Relaxed structures: FeTeSe

One point defect at a time was put into FeTeSe: Se vacancy; He interstitial. The perfect cell has 24 atoms. Its lattice was held, and the atoms relaxed.

FeTeSe (P2/m), relaxed in LDA (CP2K):
{"group": "P2/m", "cell": {"a": 5.015, "b": 3.683, "c": 5.944, "beta": 93.4}, "sites": [["Fe", "1a", 0, 0, 0], ["Fe", "1h", 0.5, 0.5, 0.5], ["Se", "2n", 0.2692, 0.5, 0.1397], ["Te", "2m", 0.2299, 0, 0.6448]]}

A neutral Se vacancy in FeTeSe (P2/m), 24-atom cell, spin-polarized, relaxed in r2SCAN (our DFT code) (doubtful):
23
Lattice="-4.7458 0 -6.019 5.384 0 -6.0065 5.0649 -7.488 0.0063" pbc="T T T"
Se 2.003 -1.909 -11.192
Te 4.451 -7.466 -9.862
Te 4.451 -3.766 -9.862
Fe 3.013 -5.616 -9.006
Fe 2.998 -1.904 -9.039
Te 6.679 -7.481 -8.17
Te 1.581 -3.749 -8.186
Se 4.11 -5.616 -6.866
Se 3.974 -1.982 -6.879
Se -1.091 -1.762 -6.885
Fe 0.242 -3.578 -6.061
Fe 5.307 -0.166 -6.054
Fe 5.376 -7.471 -6.02
Fe 5.376 -3.761 -6.02
Se 1.684 -1.835 -5.179
Se 6.685 -5.616 -5.141
Te 4.085 -7.47 -3.865
Te 4.085 -3.762 -3.865
Fe 2.679 -1.84 -3.026
Fe 2.805 -5.616 -2.796
Te 6.327 -7.483 -2.167
Te 1.294 -3.751 -2.163
Se 3.876 -5.616 -0.732

A neutral He interstitial in FeTeSe (P2/m), 24-atom cell, relaxed in r2SCAN (our DFT code):
25
Lattice="-4.7458 0 -6.019 5.384 0 -6.0065 5.0649 -7.488 0.0063" pbc="T T T"
Se 1.927 -1.873 -11.133
Te 4.39 -3.739 -9.789
Te -0.675 -0.007 -9.795
Fe 2.962 -1.86 -8.958
Fe 2.981 -5.616 -8.936
Te 6.588 -7.486 -8.104
Te 1.568 -3.667 -8.092
Se 3.988 -5.616 -6.768
Se -1.071 -1.882 -6.776
Se 3.994 -1.863 -6.77
Fe 0.26 -3.739 -5.944
Fe 5.33 -3.735 -5.943
Fe 0.265 -0.009 -5.949
Fe 5.324 -0.006 -5.938
Se 1.597 -5.616 -5.123
Se 6.668 -5.616 -5.087
Se 1.608 -1.872 -5.12
Te 4.061 -3.714 -3.794
Te -1.004 -0.029 -3.8
Fe 2.594 -5.616 -2.954
Fe 2.645 -1.888 -2.943
He 5.083 -5.608 -2.491
Te 1.204 -3.748 -2.097
Te 1.247 -0.076 -2.08
Se 3.58 -5.617 -0.686

A neutral He interstitial in FeTeSe (P2/m), 24-atom cell, relaxed in PBEsol (our DFT code):
25
Lattice="-4.6753 0 -5.9333 5.3332 0 -5.9439 5.0042 -7.3916 -0.0053" pbc="T T T"
Se 1.906 -1.848 -10.987
Te 4.343 -3.69 -9.698
Te -0.661 -0.006 -9.693
Fe 2.947 -1.834 -8.851
Fe 2.97 -5.544 -8.831
Te 6.542 -7.39 -7.994
Te 1.586 -3.626 -7.969
Se 3.977 -5.544 -6.7
Se -1.022 -1.858 -6.698
Se 3.982 -1.838 -6.704
Fe 0.269 -3.697 -5.874
Fe 5.279 -3.688 -5.877
Fe 0.275 -0.008 -5.872
Fe 5.273 0.001 -5.879
Se 1.567 -5.544 -5.05
Se 6.575 -5.544 -5.024
Se 1.577 -1.848 -5.048
Te 4.001 -3.67 -3.773
Te -1.003 -0.025 -3.768
Fe 2.567 -5.544 -2.921
Fe 2.618 -1.862 -2.912
He 5.046 -5.541 -2.515
Te 1.208 -3.698 -2.05
Te 1.256 -0.07 -2.03
Se 3.563 -5.544 -0.7
